Crystal record: TaAgCu4 (F-43m)

TaAgCu4 was modelled from TiAgCu4 (F-43m) by replacing Ti by Ta.

We optimised the atoms and lattice with plane-wave r2SCAN in our DFT code, keeping the symmetry. For comparison we relaxed it with the hybrid HSE06 (our DFT code), PBEsol (our DFT code) and the machine-learned potential PET-OMAD-S.

Computing times, on virtual CPUs of a shared AMD EPYC server
Method | k-points | One run
r2SCAN (our DFT code) | 9×9×9 | 44 s on 1 CPU
r2SCAN (VASP) | 9×9×9 | not given
PBEsol (our DFT code) | 9×9×9 | 26 s on 1 CPU
r2SCAN+SOC (our DFT code) | 9×9×9 | 1.8 min on 1 CPU
r2SCAN-L (VASP) | 9×9×9 | not given
HSE06 (our DFT code) | 7×7×7 | 58 s on 4 CPUs
PET-OMAD-S | n/a | under 1 s on 1 CPU
One run is the wall time to compute the 6-atom cell from scratch, at fixed geometry with those k-points, plus any analysis of its bands, orbitals and charges, which differs between methods.

HSE06 tends to make a metal's bands too wide and its moments too large, so a GGA is often nearer to measurement. The density of states is a broadened average over interpolated bands, and can be 20% or more from the value at the Fermi level itself.

{"space_group": "F-43m (No. 216)", "abc_angstrom": [6.812, 6.812, 6.812], "angles": [90, 90, 90], "sites": [["Ta", "4a", 0, 0, 0], ["Cu", "16e", 0.1251, 0.1251, 0.6251], ["Ag", "4c", 0.25, 0.25, 0.25]]}

Property | r2SCAN | HSE06 | PBEsol | PET-OMAD-S
Formation energy (eV/atom) | 0.109 | 0.175 | 0.077 | 0.056
Volume per atom (Å³) | 13.17 | 13.44 | 12.99 | 13.01
Bulk modulus (GPa) | n/a | 159 | 186 | 168
Density of states at E_F (states/eV per atom) | 0.25 | 0.20 | 0.26 | n/a
Shear modulus (GPa) | n/a | 75 | 88 | 70
Debye temperature from elasticity (K) | n/a | 362 | 389 | 350
Highest phonon at Γ (cm⁻¹) | 366 | n/a | 373 | 370

It has no band gap in r2SCAN. It has none in HSE06 either.

At 0 K, r2SCAN finds no imaginary vibration at the zone centre. In r2SCAN it is unstable against its elements.